Relaxed structures: KLaTi2O6

One point defect at a time was put into KLaTi2O6: O vacancy (site 2 of 3); K vacancy; Ti vacancy. The perfect cell has 40 atoms. Its lattice was held, and the atoms relaxed.

A neutral O vacancy (site 2 of 3) in KLaTi2O6 (Amm2), 40-atom cell, spin-polarized, relaxed in PBEsol:
{"group": "Amm2", "cell": {"a": 7.797, "b": 10.989, "c": 10.992}, "sites": [["K", "2b", 0.5, 0, 0.0017], ["K", "2b", 0.5, 0, 0.4926], ["K", "4e", 0.5, 0.2455, 0.2472], ["La", "2a", 0, 0, 0.0052], ["La", "2a", 0, 0, 0.4892], ["La", "4d", 0, 0.242, 0.2472], ["O", "2a", 0, 0, 0.2473], ["O", "2b", 0.5, 0, 0.2471], ["O", "2b", 0.5, 0, 0.7471], ["O", "4d", 0, 0.25, 0.497], ["O", "4e", 0.5, 0.25, 0.9972], ["O", "8f", 0.2107, 0.1212, 0.626], ["O", "8f", 0.2108, 0.1212, 0.8684], ["O", "8f", 0.2319, 0.1253, 0.1219], ["O", "8f", 0.2321, 0.1253, 0.3725], ["Ti", "4c", 0.2582, 0, 0.2472], ["Ti", "4c", 0.2639, 0, 0.7472], ["Ti", "8f", 0.252, 0.25, 0.4972]]}

A neutral K vacancy in KLaTi2O6 (Amm2), 40-atom cell, relaxed in PBEsol:
{"group": "Amm2", "cell": {"a": 7.797, "b": 10.989, "c": 10.992}, "sites": [["K", "2b", 0.5, 0, 0.4974], ["K", "4e", 0.5, 0.25, 0.7475], ["La", "2a", 0, 0, 0.4976], ["La", "2a", 0, 0, 0.9976], ["La", "4d", 0, 0.2499, 0.2476], ["O", "2a", 0, 0, 0.2505], ["O", "2a", 0, 0, 0.7427], ["O", "2b", 0.5, 0, 0.248], ["O", "2b", 0.5, 0, 0.7456], ["O", "4d", 0, 0.2461, 0.4961], ["O", "4e", 0.5, 0.2488, 0.4971], ["O", "8f", 0.2226, 0.1257, 0.1224], ["O", "8f", 0.2231, 0.1257, 0.871], ["O", "8f", 0.2311, 0.1255, 0.622], ["O", "8f", 0.2314, 0.1253, 0.3712], ["Ti", "4c", 0.2587, 0, 0.2458], ["Ti", "4c", 0.2587, 0, 0.7502], ["Ti", "8f", 0.2587, 0.2478, 0.9979]]}

A neutral Ti vacancy in KLaTi2O6 (Amm2), 40-atom cell, spin-polarized, relaxed in PBEsol:
39
Lattice="-5.496 5.4944 -0.0111 -5.496 -5.4944 -0.0111 -0.0157 0 7.7972" pbc="T T T"
K -8.233 -2.641 0.035
K -5.541 0 -0.001
K -8.233 2.641 0.035
K -10.828 0 0.068
Ti -2.726 0 1.83
Ti -5.55 -2.68 1.854
Ti -5.55 2.68 1.854
O -4.113 -1.357 2.032
O -4.113 1.357 2.032
O -1.38 -1.373 2.059
O -1.38 1.373 2.059
O -6.797 -1.45 2.236
O -6.797 1.45 2.236
O -4.196 -4.045 2.34
O -4.196 4.045 2.34
O -5.36 -2.845 3.828
La -8.233 -2.732 3.81
La -10.972 0 3.837
O -8.262 0 3.834
La -5.515 0 3.774
La -8.233 2.732 3.81
O -5.36 2.845 3.828
O -2.738 0 3.858
O -6.796 -1.403 5.479
O -6.796 1.403 5.479
O -6.829 -4.118 5.642
O -9.575 -1.378 5.635
O -9.575 1.378 5.635
O -6.829 4.118 5.642
O -4.094 -1.386 5.66
O -4.094 1.386 5.66
Ti -5.461 -2.781 5.885
Ti -8.203 0 5.855
Ti -2.755 0 5.855
Ti -5.461 2.781 5.885
O -8.15 0 7.568
O -5.49 -2.755 7.741
O -2.723 0 7.745
O -5.49 2.755 7.741
